Crystal record: WPO4F (C2/c)

The starting structure is a calculated one from the Alexandria database (agm003215790).

We optimised the atoms and lattice with plane-wave r2SCAN in VASP, keeping the symmetry. For comparison we relaxed it with the machine-learned potential PET-OMat-S.

Computing times, on virtual CPUs of a shared Intel Xeon server
Method | k-points | One run
r2SCAN (VASP) | 6×6×5 | not given
r2SCAN (GPAW) | 6×6×5 | 7.8 min on 8 CPUs
r2SCAN-L (VASP) | 6×6×5 | not given
PET-OMat-S | n/a | under 1 s on 1 CPU
One run is the wall time to compute the 14-atom cell from scratch, at fixed geometry with those k-points, plus any analysis of its bands, orbitals and charges, which differs between methods.

The formation energy's elemental references include orthorhombic P. The density of states is a broadened average over interpolated bands, and can be 20% or more from the value at the Fermi level itself. The k-mesh alone can make changes of about 3% in the density of states, so its trend here is hardly resolved.

{"space_group": "C2/c (No. 15)", "abc_angstrom": [7.046, 7.892, 7.452], "angles": [90, 116.52, 90], "sites": [["O", "8f", 0.0396, 0.6991, 0.1033], ["O", "8f", 0.3032, 0.0238, 0.6325], ["F", "4e", 0, 0.1728, 0.25], ["P", "4e", 0, 0.5867, 0.25], ["W", "4d", 0.25, 0.75, 0]]}

At 0 K, PET-OMat-S finds no imaginary vibration in a supercell of 56 atoms.

Formation energy (eV/atom): r2SCAN gives −2.146
Volume per atom (Å³): r2SCAN gives 13.24, PET-OMat-S gives 14.32
Bulk modulus (GPa): PET-OMat-S gives 54
Density of states within 0.4 eV of E_F (states/eV per atom): r2SCAN gives 0.68

It has no band gap in r2SCAN, and the states at the Fermi level are mainly W d. The hybrid HSE06 in the program VASP has no result, as it failed a test of convergence.